ScNiLiAl (F-43m)

This crystal was derived from ScCuZnAl (F-43m) by replacing Cu by Ni, then replacing Zn by Li.

Method
The geometry is from r2SCAN (our DFT code, 500 eV cutoff) under symmetry constraints. Values from the hybrid HSE06 (our DFT code) and PBEsol (our DFT code) follow a separate relaxation.

Computing times, on virtual CPUs of a shared Intel Xeon server
Method | k-points | One run
r2SCAN (our DFT code) | 11×11×11 | 77 s on 1 CPU
r2SCAN (GPAW) | 11×11×11 | not given
PBEsol (our DFT code) | 11×11×11 | 49 s on 1 CPU
MS2 (GPAW) | 11×11×11 | not given
HSE06 (our DFT code) | 10×10×10 | 48 s on 4 CPUs
RPA@r2SCAN (VASP) | n/a | not given
One run is the wall time to compute the 4-atom cell from scratch, at fixed geometry with those k-points, plus any analysis of its bands, orbitals and charges, which differs between methods. The RPA's time for a cell covers about twenty starts of its program, on the primitive cell and several k-meshes, which count as one run.

The properties listed below are for a state with no moment on Ni. HSE06 tends to make a metal's bands too wide and its moments too large, so a GGA is often nearer to measurement. The density of states is a broadened average over interpolated bands, and can be 20% or more from the value at the Fermi level itself.

Structure
{"space_group": "F-43m (No. 216)", "abc_angstrom": [6.151, 6.151, 6.151], "angles": [90, 90, 90], "sites": [["Al", "4d", 0.25, 0.25, 0.75], ["Sc", "4c", 0.25, 0.25, 0.25], ["Ni", "4a", 0, 0, 0], ["Li", "4b", 0, 0, 0.5]]}

Properties
Property | r2SCAN | HSE06 | PBEsol
Formation energy (eV/atom) | −0.453 | −0.466 | −0.445
Volume per atom (Å³) | 14.54 | 14.61 | 14.30
Bulk modulus (GPa) | 94 | 93 | 94
Density of states at E_F (states/eV per atom) | 0.85 | 0.64 | 0.94
Shear modulus (GPa) | 56 | 51 | 55
Debye temperature from elasticity (K) | 512 | 489 | 505

It has no band gap in r2SCAN, and the states at the Fermi level are mainly Sc d and Ni d. It has none in HSE06 either.

Stability
At 0 K, PBEsol finds no imaginary vibration at the zone centre. The RPA's numerical error is about 5 meV per atom in a crystal with a clear gap and 15 in one without, or at times three times that, so it doesn't resolve smaller differences. Its formation energies count from magnetic elements whose own energies can be 0.1 to 0.2 eV per atom off. In RPA@r2SCAN (VASP), at the r2SCAN geometry, this crystal's formation energy from the elements is −0.434 eV/atom.